Relaxed structures: K2Sc2Bi2Se

In K2Sc2Bi2Se, one Se atom in 5 was replaced by Cl or Sb. All runs used one cell of 35 atoms, in which the atoms and the lattice relaxed.

K2Sc2Bi2Se (I4/mmm), relaxed in r2SCAN:
{"group": "I4/mmm", "cell": {"a": 5.093, "c": 17.965}, "sites": [["Bi", "4e", 0, 0, 0.3905], ["K", "4e", 0, 0, 0.1812], ["Sc", "4c", 0, 0.5, 0], ["Se", "2a", 0, 0, 0]]}

K2Sc2Bi2Se (I4/mmm), relaxed in PBEsol:
{"group": "I4/mmm", "cell": {"a": 5.044, "c": 17.769}, "sites": [["Bi", "4e", 0, 0, 0.3908], ["K", "4e", 0, 0, 0.1814], ["Sc", "4c", 0, 0.5, 0], ["Se", "2a", 0, 0, 0]]}

K2Sc2Bi2Se (I4/mmm), relaxed in r2SCAN+D3(BJ):
{"group": "I4/mmm", "cell": {"a": 5.063, "c": 17.724}, "sites": [["Bi", "4e", 0, 0, 0.3892], ["K", "4e", 0, 0, 0.1821], ["Sc", "4c", 0, 0.5, 0], ["Se", "2a", 0, 0, 0]]}

Cl substituting for Se in K2Sc2Bi2Se (I4/mmm), 1 in 5, relaxed in r2SCAN:
{"group": "I4/m", "cell": {"a": 11.327, "c": 18.028}, "sites": [["Bi", "4e", 0, 0, 0.3899], ["Bi", "16i", 0.0982, 0.7041, 0.1097], ["Cl", "2a", 0, 0, 0], ["K", "4e", 0, 0, 0.1825], ["K", "16i", 0.0994, 0.7, 0.3188], ["Sc", "4c", 0, 0.5, 0], ["Sc", "8h", 0.0993, 0.1991, 0.5], ["Sc", "8h", 0.1031, 0.1985, 0], ["Se", "8h", 0.1005, 0.6996, 0.5]]}

Cl substituting for Se in K2Sc2Bi2Se (I4/mmm), 1 in 5, relaxed in PBEsol:
{"group": "I4/m", "cell": {"a": 11.216, "c": 17.841}, "sites": [["Bi", "4e", 0, 0, 0.3906], ["Bi", "16i", 0.0984, 0.7038, 0.1094], ["Cl", "2a", 0, 0, 0], ["K", "4e", 0, 0, 0.1826], ["K", "16i", 0.0994, 0.7, 0.3188], ["Sc", "4c", 0, 0.5, 0], ["Sc", "8h", 0.0992, 0.1998, 0.5], ["Sc", "8h", 0.1012, 0.1981, 0], ["Se", "8h", 0.1011, 0.6995, 0.5]]}

Cl substituting for Se in K2Sc2Bi2Se (I4/mmm), 1 in 5, relaxed in r2SCAN+D3(BJ):
{"group": "I4/m", "cell": {"a": 11.261, "c": 17.789}, "sites": [["Bi", "4e", 0, 0, 0.3887], ["Bi", "16i", 0.0982, 0.704, 0.111], ["Cl", "2a", 0, 0, 0], ["K", "4e", 0, 0, 0.1831], ["K", "16i", 0.0993, 0.7, 0.3179], ["Sc", "4c", 0, 0.5, 0], ["Sc", "8h", 0.0992, 0.1993, 0.5], ["Sc", "8h", 0.1027, 0.1983, 0], ["Se", "8h", 0.1007, 0.6996, 0.5]]}

Sb substituting for Se in K2Sc2Bi2Se (I4/mmm), 1 in 5, relaxed in r2SCAN:
{"group": "I4/m", "cell": {"a": 11.515, "c": 17.937}, "sites": [["Bi", "4e", 0, 0, 0.3911], ["Bi", "16i", 0.1015, 0.6969, 0.1086], ["K", "4e", 0, 0, 0.1856], ["K", "16i", 0.0998, 0.7005, 0.3187], ["Sb", "2a", 0, 0, 0], ["Sc", "4c", 0, 0.5, 0], ["Sc", "8h", 0.1006, 0.2085, 0], ["Sc", "8h", 0.1019, 0.1991, 0.5], ["Se", "8h", 0.0961, 0.7014, 0.5]]}

Sb substituting for Se in K2Sc2Bi2Se (I4/mmm), 1 in 5, relaxed in PBEsol:
{"group": "I4/m", "cell": {"a": 11.398, "c": 17.761}, "sites": [["Bi", "4e", 0, 0, 0.3916], ["Bi", "16i", 0.1013, 0.6977, 0.1082], ["K", "4e", 0, 0, 0.1859], ["K", "16i", 0.0998, 0.7003, 0.3184], ["Sb", "2a", 0, 0, 0], ["Sc", "4c", 0, 0.5, 0], ["Sc", "8h", 0.1016, 0.209, 0], ["Sc", "8h", 0.1023, 0.1987, 0.5], ["Se", "8h", 0.0954, 0.7014, 0.5]]}

Sb substituting for Se in K2Sc2Bi2Se (I4/mmm), 1 in 5, relaxed in r2SCAN+D3(BJ):
{"group": "I4/m", "cell": {"a": 11.446, "c": 17.706}, "sites": [["Bi", "4e", 0, 0, 0.39], ["Bi", "16i", 0.1014, 0.6971, 0.1099], ["K", "4e", 0, 0, 0.1865], ["K", "16i", 0.0999, 0.7004, 0.3177], ["Sb", "2a", 0, 0, 0], ["Sc", "4c", 0, 0.5, 0], ["Sc", "8h", 0.1008, 0.2085, 0], ["Sc", "8h", 0.102, 0.199, 0.5], ["Se", "8h", 0.096, 0.7013, 0.5]]}
